Crystal record: Zr3V3N4 (R32)

Zr3V3N4 was modelled from Zr3Mo3N4 (R32; itself made from Zr3N2 by substitution) by replacing Mo by V.

How was it computed?
The geometry is from r2SCAN (500 eV cutoff) under symmetry constraints. Values from PBEsol follow a separate relaxation.

Computing times, on virtual CPUs of a shared AMD EPYC server
Method | k-points | One run
r2SCAN | 7×7×7 | 56 s on 1 CPU
PBEsol | 7×7×7 | 32 s on 1 CPU
r2SCAN+SOC | 7×7×7 | 3.9 min on 4 CPUs
HSE06 | 7×7×7 | 64 s on 6 CPUs
PBEsol+DMFT (w2dynamics) | 8×8×8 | not given
One run is the wall time to compute the 10-atom cell from scratch, at fixed geometry with those k-points, plus any analysis of its bands, orbitals and charges, which differs between methods. DMFT's k-points and times are for primitive cells, which can have fewer atoms, and one run covers its bands and all the iterations of its loop.

The resistivity is only the part that phonons cause in a perfect, ordered crystal, by the Boltzmann equation with harmonic phonons and no thermal expansion. In tests, half of 74 compounds measured 1.1 to 2 times r2SCAN's value, or 1.2 to 2.1 times PBEsol's, in part from their defects. A quarter measured more, carbides often several times as much, and a few about a third less than was computed. With a mean free path under about 3 nm a real metal's resistivity begins to saturate. That is left out, and may be why PBEsol puts titanium's and vanadium's about 25% high. Vanadium's is 60% high in r2SCAN, which makes its coupling too strong. The mean over directions is the inverse of the mean conductivity, and is near a polycrystal's value.

Where are the atoms?
data_Zr3V3N4
_symmetry_space_group_name_H-M 'R32'
_symmetry_Int_Tables_number 155
_cell_length_a 5.275
_cell_length_b 5.275
_cell_length_c 14.948
_cell_angle_alpha 90
_cell_angle_beta 90
_cell_angle_gamma 120
loop_
_atom_site_label
_atom_site_fract_x
_atom_site_fract_y
_atom_site_fract_z
N1 0 0 0.4195
N2 0 0 0.1021
Zr1 0 0.6739 0
V1 0 0.3201 0.5

What does the calculation predict?
Formation energy (eV/atom): r2SCAN gives −1.244, PBEsol gives −1.274
Volume per atom (Å³): r2SCAN gives 12.01, PBEsol gives 11.75
Resistivity from phonons at 300 K (mean over directions), in μΩ cm: PBEsol gives 98
Bulk modulus (GPa): PBEsol gives 244

It has no band gap in r2SCAN, and the states at the Fermi level are mainly V d and Zr d. It has none in HSE06 either. Dynamical mean-field theory (PBEsol+DMFT in w2dynamics; U = 5.8 eV and J = 0.64 eV on V d; a static U of 6 eV on N p) describes the paramagnet at 600 K. Such results depend on U and J, and some true Mott insulators stay metals. The paramagnet is a Fermi liquid. It has a mass enhancement of 1.2 and no large unscreened d moment.

What is known of its stability?
At 0 K, r2SCAN finds no imaginary vibration in a supercell of 80 atoms.